Relaxed structures: BeCdSeTe

In BeCdSeTe, a fraction x of the Cd atoms was replaced by Zn. Every composition used one cell of 12 atoms with 3 of these sites, and the atoms and the lattice relaxed.

BeCdSeTe (P3m1), relaxed in MS1 (VASP):
{"group": "P3m1", "cell": {"a": 4.142, "c": 6.897}, "sites": [["Be", "1b", "1/3", "2/3", 0.016], ["Cd", "1a", 0, 0, 0.4972], ["Se", "1b", "1/3", "2/3", 0.3374], ["Te", "1a", 0, 0, 0.9011]]}

Be3Zn2CdSe3Te3 (P31m), relaxed in MS1 (VASP):
{"group": "P31m", "cell": {"a": 7.012, "c": 6.655}, "sites": [["Be", "3c", 0, 0.6612, 0.984], ["Cd", "1a", 0, 0, 0.5064], ["Se", "3c", 0, 0.6475, 0.6491], ["Te", "1a", 0, 0, 0.09], ["Te", "2b", "1/3", "2/3", 0.1144], ["Zn", "2b", "1/3", "2/3", 0.51]]}

BeZnSeTe (P3m1), relaxed in MS1 (VASP):
{"group": "P3m1", "cell": {"a": 4.003, "c": 6.567}, "sites": [["Be", "1c", "2/3", "1/3", 0.0162], ["Se", "1c", "2/3", "1/3", 0.3567], ["Te", "1a", 0, 0, 0.8894], ["Zn", "1a", 0, 0, 0.4894]]}
